Relaxed structures: Cd5ZnTe6

In Cd5ZnTe6, one Te atom in 12 (site 5 of 6) was replaced by P, Sb or Bi. All runs used one cell of 24 atoms, in which the atoms and the lattice relaxed.

Cd5ZnTe6 (Pm), relaxed in HSE06:
{"group": "Pm", "cell": {"a": 7.957, "b": 4.586, "c": 11.255, "beta": 90.09}, "sites": [["Cd", "1a", 0.0033, 0, 0.9984], ["Cd", "1a", 0.6634, 0, 0.6662], ["Cd", "1b", 0.1692, 0.5, 0.6594], ["Cd", "1b", 0.4973, 0.5, 0.0066], ["Cd", "1b", 0.8344, 0.5, 0.3347], ["Te", "1a", 0.001, 0, 0.7461], ["Te", "1a", 0.3321, 0, 0.0961], ["Te", "1a", 0.6531, 0, 0.4137], ["Te", "1b", 0.1799, 0.5, 0.4073], ["Te", "1b", 0.4979, 0.5, 0.7546], ["Te", "1b", 0.8348, 0.5, 0.083], ["Zn", "1a", 0.3335, 0, 0.3338]]}

P substituting for Te (site 5 of 6) in Cd5ZnTe6 (Pm), 1 in 12, relaxed in r2SCAN:
24
Lattice="7.8437 4.4976 -0.0186 -7.8437 4.4976 0.0186 -0.0263 -4.4976 11.2247" pbc="T T T"
Cd 3.88 2.249 0.047
Cd -3.968 2.249 0.129
Te -1.294 2.249 0.992
Te -1.303 6.746 0.972
Te -5.265 4.516 1.175
Te 2.579 4.48 1.156
Zn 2.474 0.258 3.844
Cd 6.544 2.249 3.805
Zn 2.474 4.239 3.844
Cd -1.019 2.249 3.857
Te -2.756 0.04 4.63
Te -6.4 2.249 4.56
P 1.431 2.249 4.564
Te -2.756 4.458 4.63
Cd 1.353 2.249 7.067
Cd -2.652 -0.028 7.439
Cd 5.192 0.028 7.421
Cd -6.562 2.249 7.357
Te 0.017 0.054 8.348
Te 0.017 4.444 8.348
Te -3.967 2.249 8.483
Te 3.836 2.249 8.499
Cd 0.006 -0.004 11.163
Cd 0.006 4.501 11.163

P substituting for Te (site 5 of 6) in Cd5ZnTe6 (Pm), 1 in 12, relaxed in PBEsol:
24
Lattice="7.7582 4.4519 -0.0225 -7.7582 4.4519 0.0225 -0.0318 -4.4519 11.1133" pbc="T T T"
Cd 3.84 2.226 0.042
Cd -3.926 2.226 0.12
Te -1.28 2.226 0.985
Te -1.286 6.678 0.971
Te 2.554 4.435 1.145
Te -5.204 4.469 1.167
Zn 2.443 0.246 3.808
Cd -1.02 2.226 3.819
Cd 6.47 2.226 3.771
Zn 2.443 4.206 3.808
Te -6.327 2.226 4.515
P 1.406 2.226 4.519
Te -2.728 0.043 4.582
Te -2.728 4.408 4.582
Cd 1.326 2.226 6.999
Cd 5.132 0.029 7.341
Cd -6.493 2.226 7.287
Cd -2.626 -0.029 7.363
Te 0.015 0.054 8.267
Te 0.015 4.398 8.267
Te -3.923 2.226 8.4
Te 3.786 2.226 8.408
Cd 0.001 -0.004 11.052
Cd 0.001 4.456 11.052

P substituting for Te (site 5 of 6) in Cd5ZnTe6 (Pm), 1 in 12, relaxed in HSE06:
24
Lattice="7.887 4.5085 -0.0189 -7.887 4.5085 0.0189 -0.027 -4.5085 11.1967" pbc="T T T"
Cd 3.907 2.254 0.044
Cd -3.986 2.254 0.121
Te -1.31 2.254 0.98
Te -1.317 6.763 0.964
Te 2.592 4.492 1.132
Te -5.295 4.525 1.151
Zn 2.495 0.257 3.842
Cd -1.029 2.254 3.849
Cd 6.588 2.254 3.8
Zn 2.495 4.251 3.842
Te -2.763 0.038 4.613
Te -6.444 2.254 4.55
P 1.419 2.254 4.558
Te -2.763 4.471 4.613
Cd 1.349 2.254 7.075
Cd -2.659 -0.027 7.428
Cd 5.228 0.027 7.409
Cd -6.595 2.254 7.356
Te 0.012 0.048 8.328
Te 0.012 4.461 8.328
Te -3.985 2.254 8.447
Te 3.86 2.254 8.457
Cd 0.003 -0.003 11.149
Cd -7.884 0.003 11.168

Sb substituting for Te (site 5 of 6) in Cd5ZnTe6 (Pm), 1 in 12, relaxed in r2SCAN:
24
Lattice="7.9124 4.5711 -0.0407 -7.9124 4.5711 0.0407 -0.0572 -4.5711 11.2657" pbc="T T T"
Cd 3.926 2.286 0.045
Cd -3.971 2.286 0.07
Te -1.301 2.286 0.976
Te -1.306 6.857 0.958
Te -5.269 4.559 1.12
Te 2.643 4.583 1.079
Zn 2.566 0.051 3.754
Cd -1.27 2.286 3.83
Cd 6.588 2.286 3.758
Zn 2.566 4.52 3.754
Te -6.486 2.286 4.607
Sb 1.442 2.286 4.578
Te -2.78 0.007 4.67
Te -2.78 4.564 4.67
Cd 1.261 2.286 7.333
Cd -6.626 2.286 7.439
Cd -2.704 -0.008 7.507
Cd 5.209 0.008 7.466
Te -0.031 0 8.424
Te -0.031 4.571 8.424
Te -4.014 2.286 8.52
Te 3.878 2.286 8.475
Cd -7.938 0.004 11.294
Cd -0.025 -0.004 11.254

Sb substituting for Te (site 5 of 6) in Cd5ZnTe6 (Pm), 1 in 12, relaxed in PBEsol:
24
Lattice="7.8445 4.5268 -0.0411 -7.8445 4.5268 0.0411 -0.0579 -4.5268 11.1265" pbc="T T T"
Cd 3.891 2.263 0.044
Cd -3.934 2.263 0.067
Te -1.297 6.79 0.944
Te -1.291 2.263 0.964
Te -5.224 4.514 1.103
Te 2.621 4.54 1.062
Zn 2.547 0.047 3.718
Cd 6.528 2.263 3.715
Zn 2.547 4.48 3.718
Cd -1.256 2.263 3.793
Te -6.435 2.263 4.548
Sb 1.423 2.263 4.516
Te -2.755 0.01 4.606
Te -2.755 4.517 4.606
Cd -6.568 2.263 7.35
Cd 1.246 2.263 7.254
Cd -2.679 -0.009 7.411
Cd 5.165 0.009 7.37
Te -0.033 -0.001 8.318
Te -0.033 4.528 8.318
Te -3.978 2.263 8.41
Te 3.842 2.263 8.36
Cd -0.026 -0.005 11.119
Cd -7.87 0.005 11.16

Sb substituting for Te (site 5 of 6) in Cd5ZnTe6 (Pm), 1 in 12, relaxed in HSE06:
24
Lattice="7.9216 4.5841 -0.0163 -7.9216 4.5841 0.0163 -0.0225 -4.5841 11.2788" pbc="T T T"
Cd -3.974 2.292 0.06
Cd 3.933 2.292 0.052
Te -1.304 2.292 0.962
Te -1.31 6.876 0.952
Te -5.277 4.574 1.092
Te 2.644 4.594 1.076
Zn 2.579 0.041 3.767
Cd -1.264 2.292 3.814
Cd 6.601 2.292 3.776
Zn 2.579 4.543 3.767
Te -6.497 2.292 4.604
Sb 1.448 2.292 4.6
Te -2.763 0.006 4.668
Te -2.763 4.578 4.668
Cd -6.609 2.292 7.442
Cd 1.305 2.292 7.368
Cd -2.676 -0.007 7.51
Cd 5.246 0.007 7.493
Te -0.005 0.002 8.434
Te -0.005 4.582 8.434
Te -3.991 2.292 8.511
Te 3.919 2.292 8.496
Cd -7.915 0.001 11.285
Cd 0.007 -0.001 11.268

Bi substituting for Te (site 5 of 6) in Cd5ZnTe6 (Pm), 1 in 12, relaxed in r2SCAN:
24
Lattice="7.9191 4.5895 -0.0376 -7.9191 4.5895 0.0376 -0.0529 -4.5895 11.3029" pbc="T T T"
Cd -3.956 2.295 0.045
Cd 3.931 2.295 0.049
Te -1.295 2.295 0.982
Te -1.305 6.884 0.957
Te -5.263 4.567 1.1
Te 2.656 4.612 1.062
Zn 2.6 4.61 3.725
Cd -1.337 2.295 3.827
Cd 6.59 2.295 3.753
Zn -5.319 4.569 3.762
Te -6.502 2.295 4.631
Bi 1.464 2.295 4.594
Te -2.782 -0.005 4.697
Te -2.782 4.595 4.697
Cd 1.245 2.295 7.416
Cd -2.707 -0.006 7.545
Cd 5.212 0.006 7.507
Cd -6.628 2.295 7.477
Te -0.036 -0.012 8.468
Te 3.888 2.295 8.497
Te -0.036 4.602 8.468
Te -4.013 2.295 8.55
Cd -7.941 0.005 11.337
Cd -0.022 -0.005 11.299

Bi substituting for Te (site 5 of 6) in Cd5ZnTe6 (Pm), 1 in 12, relaxed in PBEsol:
24
Lattice="7.837 4.5456 -0.0379 -7.837 4.5456 0.0379 -0.0534 -4.5456 11.1829" pbc="T T T"
Cd -3.913 2.273 0.035
Cd 3.89 2.273 0.046
Cd 0.031 4.539 0
Cd -7.806 4.552 0.038
Te -1.29 6.818 0.947
Te -1.282 2.273 0.976
Te 2.632 4.57 1.047
Te -5.205 4.521 1.085
Cd 6.518 2.273 3.715
Zn -5.265 4.521 3.726
Zn 2.572 4.57 3.688
Cd -1.326 2.273 3.791
Bi 1.446 2.273 4.543
Te -2.752 -0.005 4.647
Te -6.438 2.273 4.585
Te -2.752 4.55 4.647
Cd 1.226 2.273 7.343
Cd 5.158 0.006 7.424
Cd -6.56 2.273 7.4
Cd -2.679 -0.006 7.462
Te -0.036 -0.012 8.38
Te 3.844 2.273 8.398
Te -0.036 4.558 8.38
Te -3.97 2.273 8.458
